Relaxed structures: Sn2SSe3

Sheets with different numbers of (001) layers were taken from layered Sn2SSe3, stacked as in the bulk. Indices refer to the conventional cell of the ordered crystal (Pmn21). On the hexagonal axes of the simpler crystal in which S and Se aren't told apart, (001) is of the type {0001}. Each sheet stands free in vacuum, and its atoms and in-plane lattice relaxed.

Sn2SSe3 (Pmn21), relaxed in rev-vdW-DF2 (Quantum ESPRESSO):
{"group": "Pmn2_1", "cell": {"a": 3.821, "b": 6.607, "c": 12.195}, "sites": [["S", "2a", 0, 0.7502, 0.1192], ["Se", "2a", 0, 0.0809, 0.3682], ["Se", "2a", 0, 0.415, 0.8682], ["Se", "2a", 0, 0.7483, 0.6333], ["Sn", "2a", 0, 0.0818, 0.0009], ["Sn", "2a", 0, 0.4143, 0.499]]}

A sheet of Sn2SSe3 (Pmn21), 1 layer, relaxed in HSE06+D3 (VASP):
6
Lattice="6.5225 0 0 0 3.7713 0 0 0 16.2362" pbc="T T F"
Se 4.888 1.886 6.542
S 1.623 0 6.71
Sn 5.988 0 8.123
Sn 2.702 1.886 8.125
Se 3.806 0 9.696
Se 0.537 1.886 9.705

A sheet of Sn2SSe3 (Pmn21), 1 layer, relaxed in rev-vdW-DF2 (Quantum ESPRESSO):
6
Lattice="6.579 0 0 0 3.8043 0 0 0 16.2362" pbc="T T F"
Se 4.933 1.902 6.506
S 1.635 0 6.674
Sn 6.039 0 8.125
Sn 2.726 1.902 8.124
Se 3.837 0 9.732
Se 0.543 1.902 9.741

A sheet of Sn2SSe3 (Pmn21), 1 layer, relaxed in r2SCAN+D3(BJ) (VASP):
6
Lattice="6.541 0 0 0 3.7815 0 0 0 16.2362" pbc="T T F"
Se 4.903 1.891 6.53
S 1.627 0 6.697
Sn 6.005 0 8.124
Sn 2.709 1.891 8.125
Se 3.815 0 9.707
Se 0.539 1.891 9.717

A sheet of Sn2SSe3 (Pmn21), 2 layers, relaxed in HSE06+D3 (VASP):
12
Lattice="6.5231 0 0 0 3.7717 0 0 0 22.3183" pbc="T T F"
Se 4.886 1.886 6.39
S 1.626 0 6.562
Sn 5.989 0 7.968
Sn 2.703 1.886 7.98
Se 3.811 0 9.545
Se 0.534 1.886 9.551
Se 1.633 0 12.778
S 4.9 1.886 12.943
Sn 3.821 0 14.357
Sn 0.534 1.886 14.358
Se 5.984 0 15.937
Se 2.718 1.886 15.927

A sheet of Sn2SSe3 (Pmn21), 2 layers, relaxed in rev-vdW-DF2 (Quantum ESPRESSO):
12
Lattice="6.593 0 0 0 3.8124 0 0 0 22.3183" pbc="T T F"
Se 4.935 1.906 6.489
S 1.646 0 6.666
Sn 6.052 0 8.099
Sn 2.732 1.906 8.123
Se 3.857 0 9.725
Se 0.533 1.906 9.724
Se 1.65 0 12.601
S 4.954 1.906 12.765
Sn 3.862 0 14.22
Sn 0.54 1.906 14.225
Se 6.046 0 15.834
Se 2.75 1.906 15.826

A sheet of Sn2SSe3 (Pmn21), 2 layers, relaxed in r2SCAN+D3(BJ) (VASP):
12
Lattice="6.5435 0 0 0 3.7828 0 0 0 22.3183" pbc="T T F"
Se 4.9 1.891 6.461
S 1.633 0 6.635
Sn 6.007 0 8.049
Sn 2.711 1.891 8.068
Se 3.825 0 9.645
Se 0.531 1.891 9.647
Se 1.638 0 12.683
S 4.916 1.891 12.843
Sn 3.834 0 14.272
Sn 0.535 1.891 14.276
Se 6.002 0 15.865
Se 2.728 1.891 15.854
